YMn2Ni3 (P6/mmm)

The starting structure is that of YNi3Ga2 (P6/mmm), with Ga replaced by Mn.

VASP relaxed the atoms and the lattice in PBE, with PBE PAW potentials (Mn_pv, Ni_pv, Y_sv), a 520 eV cutoff, Gaussian smearing of 0.1 eV and 4×4×7 k-points along the computed cell's own vectors. The spins are collinear and spin–orbit coupling is left out, so no moment has an orbital part. An atom's moment is the part within a sphere round it, so the atoms' moments needn't add up to the cell's. In a test, such moments on V to Ni lay typically 0.2 to 0.4 μB from measured ordered moments.

Computing times, on virtual CPUs of a shared Intel Xeon server
Method | k-points | Work | Runs | Total CPU time
PBE (VASP) | 4×4×7 | 1 cell of 18 atoms, relaxed | 2 | 1.9 h
A total includes any relaxation, mostly from another method's geometry, and further runs for band edges, spin states, other properties or references, whose cells and meshes can differ.

The PBE formation energy is against the pure elements, each relaxed by the same method, and has no fitted corrections. In a test on known compounds, such values lay typically 0.05 eV per atom from measured enthalpies, and over 0.18 in one case of ten. It doesn't show whether the crystal is stable against other compounds.

Property | Method and value
Net spin moment of the 18-atom cell | PBE gives 24.23 μB
Formation energy | PBE gives −0.181 eV/atom
Volume | PBE gives 14.93 Å³ per atom

In PBE the state given has parallel spins, and no gap or one of under 0.1 eV. Its spins started with sizes of 4 μB on Mn and 1.5 μB on Ni. The crystal was relaxed from a start with parallel spins. No other order was tried, so the true one is left open. The relaxation kept the symmetry of the atoms and their starting spins. Any distortions of under 0.02 Å were then averaged out.

The crystal is hexagonal (P6/mmm). Its 18-atom cell in JSON:
{"lattice_angstrom": [[8.8429, 0.0, 0.0], [-4.4214, 7.6582, 0.0], [0.0, 0.0, 3.9681]], "species": ["Mn", "Mn", "Mn", "Mn", "Mn", "Mn", "Ni", "Ni", "Ni", "Ni", "Ni", "Ni", "Ni", "Ni", "Ni", "Y", "Y", "Y"], "fractional": [[0.3197, 0.3197, 0.5], [0.6803, 0.0, 0.5], [0.6803, 0.6803, 0.5], [0.0, 0.3197, 0.5], [0.0, 0.6803, 0.5], [0.3197, 0.0, 0.5], [0.1802, 0.3605, 0.0], [0.8198, 0.6395, 0.0], [0.1802, 0.8198, 0.0], [0.6395, 0.8198, 0.0], [0.3605, 0.1802, 0.0], [0.8198, 0.1802, 0.0], [0.5, 0.0, 0.0], [0.0, 0.5, 0.0], [0.5, 0.5, 0.0], [0.0, 0.0, 0.0], [0.3333, 0.6667, 0.5], [0.6667, 0.3333, 0.5]]}

Spin moments in μB, in the same order of atoms:
PBE: 3.34 3.34 3.34 3.34 3.34 3.34 0.49 0.49 0.49 0.49 0.49 0.49 0.56 0.56 0.56 −0.24 −0.15 −0.15